Computed properties of NaAg7O4 (R-3m)

This crystal was built from Cu2O (Pn-3m) by replacing 87.5% of the Cu by Ag in an ordered pattern, then replacing Cu by Na.

How was it computed?
We optimised the atoms and lattice with plane-wave r2SCAN in VASP, keeping the symmetry. We then ran mBJ (VASP) on the result. For comparison we relaxed it with PBEsol (VASP) and the machine-learned potential MACE-MPA-0.

Computing times, on virtual CPUs of a shared server
Method | k-points | One run
r2SCAN (VASP) | 4×4×4 | 5.1 min on 4 CPUs
PBEsol (VASP) | 4×4×4 | 2.4 min on 1 CPU
mBJ (VASP) | 4×4×4 | 6.3 min on 2 CPUs
MACE-MPA-0 | n/a | under 1 s on 1 CPU
One run is the wall time to compute the 12-atom cell from scratch, at fixed geometry with those k-points, plus any analysis of its bands, orbitals and charges, which differs between methods.

The cell's proportions changed by 29% as it relaxed.

Where are the atoms?
data_NaAg7O4
_symmetry_space_group_name_H-M 'R-3m'
_symmetry_Int_Tables_number 166
_cell_length_a 6.561
_cell_length_b 6.561
_cell_length_c 17.39
_cell_angle_alpha 90
_cell_angle_beta 90
_cell_angle_gamma 120
loop_
_atom_site_label
_atom_site_fract_x
_atom_site_fract_y
_atom_site_fract_z
O1 0 0 0.1206
O2 0 0 0.3778
Ag1 0 0.5 0.5
Ag2 0 0.5 0
Ag3 0 0 0
Na1 0 0 0.5

What does the calculation predict?
Property | r2SCAN | mBJ | PBEsol | MACE-MPA-0
Band gap (eV) | 0.85 | 1.06 | 0.69 | n/a
Formation energy (eV/atom) | −0.335 | n/a | −0.234 | −0.333
Volume per atom (Å³) | 18.01 | n/a | 17.54 | 19.07
Bulk modulus (GPa) | n/a | n/a | n/a | 52
Harmonic-mean electron mass (m_e) | 1.767 | 1.019 | n/a | n/a
Harmonic-mean hole mass (m_e) | 0.62 | 0.82 | 0.53 | n/a

In r2SCAN the gap is direct; the valence edge is mainly Ag d and O p. Local-orbital PBE in the program SIESTA disagrees on the harmonic-mean electron mass, giving 2.473 m_e.

What is known of its stability?
At 0 K, MACE-MPA-0 finds it unstable, with imaginary vibration at the zone centre (down to 42i cm⁻¹).